Computed properties of HgZnSSe (Cm)

The starting structure is that of ZnSe (P6_3mc), with 1/2 of the Zn replaced by Hg and 1/2 of the Se replaced by S in one ordered arrangement.

How was it computed?
The geometry is from HSE06 (our DFT code, 420 eV cutoff) under symmetry constraints. Values from r2SCAN (our DFT code) and the machine-learned potential PET-OMat-S follow a separate relaxation.

Computing times, on virtual CPUs of a shared AMD EPYC server
Method | k-points | One run
HSE06 (our DFT code) | 9×6×9 | 1.9 min on 16 CPUs
HSE06 (VASP) | 4×2×4 | not given
r2SCAN (our DFT code) | 9×6×9 | 5.5 min on 1 CPU
TASK (VASP) | 9×6×9 | not given
r2SCAN (our DFT code, second run) | 9×6×9 | 2.8 min on 1 CPU
PET-OMat-S | n/a | under 1 s on 1 CPU
One run is the wall time to compute the 8-atom cell from scratch, at fixed geometry with those k-points, plus any analysis of its bands, orbitals and charges, which differs between methods. Semilocal runs correct the energies, forces and stresses of HSE06 (VASP) for a coarse k-mesh, and a single run's time leaves them out.

Spin-orbit coupling is left out of the properties listed below, though the crystal holds Hg. The formation energy's elemental references include the S8 molecule.

Where are the atoms?
The crystal is monoclinic (Cm). Its primitive cell in POSCAR format:
HgZnSSe
1.0
0 4.0925 0
-3.3745 0 6.276
7.6428 -2.0462 -0.0645
S Zn Se Hg
2 2 2 2
Direct
0.9252 0.2794 0.8504
0.1883 0.8654 0.3766
0.7463 0.0727 0.4925
0.0085 0.6636 0.0171
0.6855 0.3362 0.3711
0.4508 0.7647 0.9017
0.4901 0.1709 0.9802
0.2552 0.597 0.5104

What does the calculation predict?
Property | HSE06 | r2SCAN | PET-OMat-S
Band gap (eV) | 1.12 | 0.61 | n/a
Formation energy (eV/atom) | −0.569 | −0.544 | −0.427
Volume per atom (Å³) | 24.43 | 24.20 | 25.14
Bulk modulus (GPa) | n/a | n/a | 52
Harmonic-mean electron mass (m_e) | n/a | 0.076 | n/a

In HSE06 the gap is direct; the valence edge is mainly Se p; the conduction edge is mainly Hg s, Zn s, Se s and S s. OptB88-vdW in the program VASP disagrees on the band gap, giving 0.11 eV. PBEsol in our DFT code disagrees on the band gap, giving 0.17 eV.

What is known of its stability?
At 0 K, PET-OMat-S finds no imaginary vibration in a supercell of 16 atoms.